Computed properties of PtCu2Ti (F-43m)

This crystal was derived from AgCu2Al (F-43m; itself made from Cu3Al by substitution) by replacing Al by Ti, then replacing Ag by Pt.

Method
The geometry is from PBE (GPAW, 600 eV cutoff) under symmetry constraints. Values from the machine-learned potential SevenNet-0 and PBEsol (VASP) follow a separate relaxation.

Computing times, on virtual CPUs of a shared server
Method | k-points | One run
PBE (GPAW) | 10×10×10 | 61 s on 2 CPUs
PBEsol (VASP) | 10×10×10 | not given
SevenNet-0 | n/a | under 1 s on 1 CPU
One run is the wall time to compute the 4-atom cell from scratch, at fixed geometry with those k-points, plus any analysis of its bands, orbitals and charges, which differs between methods.

A machine-learned potential finds that this structure, once disturbed, distorts and gains at least 89 meV per atom. The density of states is a broadened average over interpolated bands, and can be 20% or more from the value at the Fermi level itself. The Fermi velocity is from interpolated bands, which at times puts it 10 to 20% too low.

Structure
The crystal is cubic (F-43m). Its primitive cell in JSON:
{"lattice_angstrom": [[0.0, 3.0459, 3.0459], [3.0459, 0.0, 3.0459], [3.0459, 3.0459, 0.0]], "species": ["Ti", "Cu", "Cu", "Pt"], "fractional": [[0.0, 0.0, 0.0], [0.5, 0.5, 0.5], [0.25, 0.25, 0.25], [0.75, 0.75, 0.75]]}

Properties
Formation energy (eV/atom): PBE gives −0.363, SevenNet-0 gives −0.457, PBEsol gives −0.373
Volume per atom (Å³): PBE gives 14.13, SevenNet-0 gives 13.90, PBEsol gives 13.49
Density of states at E_F (states/eV per atom): PBE gives 0.87, PBEsol gives 0.83
Mean Fermi velocity (10⁵ m/s): PBE gives 3.3, PBEsol gives 3.4

It has no band gap in PBE.

Stability
At 0 K, SevenNet-0 finds it unstable against strain.